Relaxed structures: In8Te4Se3S

In In8Te4Se3S, one Te atom in 12 (site 1 of 4) was replaced by Br or Sb. All runs used one cell of 48 atoms, in which the atoms and the lattice relaxed.

In8Te4Se3S (P3m1), relaxed in r2SCAN+D3(BJ):
{"group": "P3m1", "cell": {"a": 4.162, "c": 34.352}, "sites": [["In", "1b", "1/3", "2/3", 0.0322], ["In", "1b", "1/3", "2/3", 0.4691], ["In", "1b", "1/3", "2/3", 0.5506], ["In", "1b", "1/3", "2/3", 0.9513], ["In", "1c", "2/3", "1/3", 0.2171], ["In", "1c", "2/3", "1/3", 0.2977], ["In", "1c", "2/3", "1/3", 0.6982], ["In", "1c", "2/3", "1/3", 0.7792], ["S", "1a", 0, 0, 0.5789], ["Se", "1a", 0, 0, 0.4345], ["Se", "1a", 0, 0, 0.9167], ["Se", "1b", "1/3", "2/3", 0.6638], ["Te", "1a", 0, 0, 0.0747], ["Te", "1b", "1/3", "2/3", 0.1746], ["Te", "1b", "1/3", "2/3", 0.3399], ["Te", "1b", "1/3", "2/3", 0.8215]]}

In8Te4Se3S (P3m1), relaxed in r2SCAN+D3(BJ)-ATM:
{"group": "P3m1", "cell": {"a": 4.166, "c": 34.497}, "sites": [["In", "1b", "1/3", "2/3", 0.0321], ["In", "1b", "1/3", "2/3", 0.4693], ["In", "1b", "1/3", "2/3", 0.5505], ["In", "1b", "1/3", "2/3", 0.9514], ["In", "1c", "2/3", "1/3", 0.2172], ["In", "1c", "2/3", "1/3", 0.2976], ["In", "1c", "2/3", "1/3", 0.6983], ["In", "1c", "2/3", "1/3", 0.779], ["S", "1a", 0, 0, 0.5787], ["Se", "1a", 0, 0, 0.4349], ["Se", "1a", 0, 0, 0.917], ["Se", "1b", "1/3", "2/3", 0.6641], ["Te", "1a", 0, 0, 0.0743], ["Te", "1b", "1/3", "2/3", 0.1749], ["Te", "1b", "1/3", "2/3", 0.3397], ["Te", "1b", "1/3", "2/3", 0.8211]]}

Br substituting for Te (site 1 of 4) in In8Te4Se3S (P3m1), 1 in 12, relaxed in r2SCAN+D3(BJ):
{"group": "P31m", "cell": {"a": 7.212, "c": 34.427}, "sites": [["Br", "1a", 0, 0, 0.8159], ["In", "1a", 0, 0, 0.0325], ["In", "1a", 0, 0, 0.4685], ["In", "1a", 0, 0, 0.5499], ["In", "1a", 0, 0, 0.9517], ["In", "2b", "1/3", "2/3", 0.0323], ["In", "2b", "1/3", "2/3", 0.4685], ["In", "2b", "1/3", "2/3", 0.5499], ["In", "2b", "1/3", "2/3", 0.9515], ["In", "3c", 0, 0.3333, 0.2165], ["In", "3c", 0, 0.3333, 0.2969], ["In", "3c", 0, 0.3337, 0.6988], ["In", "3c", 0, 0.3541, 0.7799], ["S", "3c", 0, 0.6667, 0.5786], ["Se", "1a", 0, 0, 0.6661], ["Se", "2b", "1/3", "2/3", 0.6657], ["Se", "3c", 0, 0.6666, 0.4343], ["Se", "3c", 0, 0.6675, 0.9168], ["Te", "1a", 0, 0, 0.1739], ["Te", "1a", 0, 0, 0.3391], ["Te", "2b", "1/3", "2/3", 0.174], ["Te", "2b", "1/3", "2/3", 0.3391], ["Te", "2b", "1/3", "2/3", 0.8256], ["Te", "3c", 0, 0.6663, 0.0746]]}

Br substituting for Te (site 1 of 4) in In8Te4Se3S (P3m1), 1 in 12, relaxed in rVV10:
{"group": "P31m", "cell": {"a": 7.369, "c": 34.13}, "sites": [["Br", "1a", 0, 0, 0.1827], ["In", "1a", 0, 0, 0.0494], ["In", "1a", 0, 0, 0.4492], ["In", "1a", 0, 0, 0.5328], ["In", "1a", 0, 0, 0.9662], ["In", "2b", "1/3", "2/3", 0.0493], ["In", "2b", "1/3", "2/3", 0.4492], ["In", "2b", "1/3", "2/3", 0.5328], ["In", "2b", "1/3", "2/3", 0.9662], ["In", "3c", 0, 0.6454, 0.2188], ["In", "3c", 0, 0.6663, 0.3028], ["In", "3c", 0, 0.6667, 0.7017], ["In", "3c", 0, 0.6667, 0.7844], ["S", "3c", 0, 0.3333, 0.4201], ["Se", "1a", 0, 0, 0.3363], ["Se", "2b", "1/3", "2/3", 0.3371], ["Se", "3c", 0, 0.3329, 0.0853], ["Se", "3c", 0, 0.3335, 0.568], ["Te", "1a", 0, 0, 0.6586], ["Te", "1a", 0, 0, 0.8279], ["Te", "2b", "1/3", "2/3", 0.1712], ["Te", "2b", "1/3", "2/3", 0.6586], ["Te", "2b", "1/3", "2/3", 0.8279], ["Te", "3c", 0, 0.3337, 0.9229]]}

Br substituting for Te (site 1 of 4) in In8Te4Se3S (P3m1), 1 in 12, relaxed in r2SCAN+D3(BJ)-ATM:
{"group": "P31m", "cell": {"a": 7.221, "c": 34.564}, "sites": [["Br", "1a", 0, 0, 0.8153], ["In", "1a", 0, 0, 0.0322], ["In", "1a", 0, 0, 0.4688], ["In", "1a", 0, 0, 0.5499], ["In", "1a", 0, 0, 0.9516], ["In", "2b", "1/3", "2/3", 0.0321], ["In", "2b", "1/3", "2/3", 0.4688], ["In", "2b", "1/3", "2/3", 0.55], ["In", "2b", "1/3", "2/3", 0.9515], ["In", "3c", 0, 0.3333, 0.2167], ["In", "3c", 0, 0.3333, 0.2969], ["In", "3c", 0, 0.334, 0.6988], ["In", "3c", 0, 0.3543, 0.7796], ["S", "3c", 0, 0.6668, 0.5785], ["Se", "1a", 0, 0, 0.6664], ["Se", "2b", "1/3", "2/3", 0.6659], ["Se", "3c", 0, 0.6666, 0.4348], ["Se", "3c", 0, 0.6674, 0.917], ["Te", "1a", 0, 0, 0.1744], ["Te", "1a", 0, 0, 0.3389], ["Te", "2b", "1/3", "2/3", 0.1744], ["Te", "2b", "1/3", "2/3", 0.3389], ["Te", "2b", "1/3", "2/3", 0.8252], ["Te", "3c", 0, 0.6664, 0.0741]]}

Sb substituting for Te (site 1 of 4) in In8Te4Se3S (P3m1), 1 in 12, spin-polarized, relaxed in r2SCAN+D3(BJ):
{"group": "P31m", "cell": {"a": 7.215, "c": 34.122}, "sites": [["In", "1a", 0, 0, 0.0317], ["In", "1a", 0, 0, 0.4695], ["In", "1a", 0, 0, 0.5517], ["In", "1a", 0, 0, 0.9501], ["In", "2b", "1/3", "2/3", 0.0318], ["In", "2b", "1/3", "2/3", 0.4694], ["In", "2b", "1/3", "2/3", 0.5515], ["In", "2b", "1/3", "2/3", 0.9502], ["In", "3c", 0, 0.3161, 0.78], ["In", "3c", 0, 0.3331, 0.6984], ["In", "3c", 0, 0.3333, 0.2979], ["In", "3c", 0, 0.3333, 0.2167], ["S", "3c", 0, 0.6664, 0.5795], ["Sb", "1a", 0, 0, 0.8267], ["Se", "1a", 0, 0, 0.6633], ["Se", "2b", "1/3", "2/3", 0.6636], ["Se", "3c", 0, 0.6666, 0.9157], ["Se", "3c", 0, 0.6668, 0.4346], ["Te", "1a", 0, 0, 0.174], ["Te", "1a", 0, 0, 0.3403], ["Te", "2b", "1/3", "2/3", 0.174], ["Te", "2b", "1/3", "2/3", 0.3403], ["Te", "2b", "1/3", "2/3", 0.82], ["Te", "3c", 0, 0.6668, 0.0744]]}

Sb substituting for Te (site 1 of 4) in In8Te4Se3S (P3m1), 1 in 12, spin-polarized, relaxed in rVV10:
{"group": "P31m", "cell": {"a": 7.38, "c": 33.857}, "sites": [["In", "1a", 0, 0, 0.0334], ["In", "1a", 0, 0, 0.4685], ["In", "1a", 0, 0, 0.5528], ["In", "1a", 0, 0, 0.9497], ["In", "2b", "1/3", "2/3", 0.033], ["In", "2b", "1/3", "2/3", 0.4683], ["In", "2b", "1/3", "2/3", 0.5526], ["In", "2b", "1/3", "2/3", 0.9492], ["In", "3c", 0, 0.3153, 0.7809], ["In", "3c", 0, 0.3332, 0.2991], ["In", "3c", 0, 0.3333, 0.2157], ["In", "3c", 0, 0.3333, 0.697], ["S", "3c", 0, 0.6663, 0.5807], ["Sb", "1a", 0, 0, 0.829], ["Se", "1a", 0, 0, 0.6611], ["Se", "2b", "1/3", "2/3", 0.6615], ["Se", "3c", 0, 0.6668, 0.4325], ["Se", "3c", 0, 0.6675, 0.9139], ["Te", "1a", 0, 0, 0.1721], ["Te", "1a", 0, 0, 0.3423], ["Te", "2b", "1/3", "2/3", 0.1721], ["Te", "2b", "1/3", "2/3", 0.3423], ["Te", "2b", "1/3", "2/3", 0.8215], ["Te", "3c", 0, 0.6662, 0.0768]]}

Sb substituting for Te (site 1 of 4) in In8Te4Se3S (P3m1), 1 in 12, spin-polarized, relaxed in r2SCAN+D3(BJ)-ATM:
{"group": "P31m", "cell": {"a": 7.223, "c": 34.248}, "sites": [["In", "1a", 0, 0, 0.0314], ["In", "1a", 0, 0, 0.4697], ["In", "1a", 0, 0, 0.5516], ["In", "1a", 0, 0, 0.9501], ["In", "2b", "1/3", "2/3", 0.0315], ["In", "2b", "1/3", "2/3", 0.4696], ["In", "2b", "1/3", "2/3", 0.5515], ["In", "2b", "1/3", "2/3", 0.9502], ["In", "3c", 0, 0.3162, 0.7799], ["In", "3c", 0, 0.3331, 0.6985], ["In", "3c", 0, 0.3333, 0.2977], ["In", "3c", 0, 0.3333, 0.2168], ["S", "3c", 0, 0.6664, 0.5793], ["Sb", "1a", 0, 0, 0.8263], ["Se", "1a", 0, 0, 0.6635], ["Se", "2b", "1/3", "2/3", 0.6639], ["Se", "3c", 0, 0.6665, 0.9159], ["Se", "3c", 0, 0.6668, 0.435], ["Te", "1a", 0, 0, 0.1743], ["Te", "1a", 0, 0, 0.34], ["Te", "2b", "1/3", "2/3", 0.1743], ["Te", "2b", "1/3", "2/3", 0.34], ["Te", "2b", "1/3", "2/3", 0.8197], ["Te", "3c", 0, 0.6668, 0.074]]}
